Cubic TiNb3 from first principles

This crystal was modelled from Ta (Im-3m) by replacing Ta by Nb, then replacing 25% of the Nb by Ti in an ordered pattern.

PBE: plane-wave DFT (VASP), gave the structure
MACE-MPA-0: machine-learned potential, relaxed for itself

Computing times, on virtual CPUs of a shared server
Method | k-points | One run
PBE (VASP) | 10×10×10 | 74 s on 1 CPU
MACE-MPA-0 | n/a | under 1 s on 1 CPU
One run is the wall time to compute the 4-atom cell from scratch, at fixed geometry with those k-points, plus any analysis of its bands, orbitals and charges, which differs between methods.

The density of states is a broadened average over interpolated bands, and can be 20% or more from the value at the Fermi level itself.

Property | Method and value
Formation energy (eV/atom) | PBE gives 0.033, MACE-MPA-0 gives 0.019
Volume per atom (Å³) | PBE gives 17.79, MACE-MPA-0 gives 18.01
Bulk modulus (GPa) | PBE gives 153, MACE-MPA-0 gives 133
Density of states within 0.4 eV of E_F (states/eV per atom) | PBE gives 1.64
Shear modulus (GPa) | PBE gives 22, MACE-MPA-0 gives 7

It has no band gap in PBE, and the states at the Fermi level are mainly Nb d and Ti d.

At 0 K, PBE finds no imaginary vibration at the zone centre. In PBE it is unstable against its elements.

The crystal is cubic (Fm-3m). Its primitive cell in extended XYZ format, in Å:
4
Lattice="0 -3.2888 3.2888 -3.2888 3.2888 0 0 -3.2888 -3.2888" pbc="T T T"
Ti 0 0 0
Nb -1.644 -1.644 -1.644
Nb 0 -3.289 0
Nb -1.644 -1.644 1.644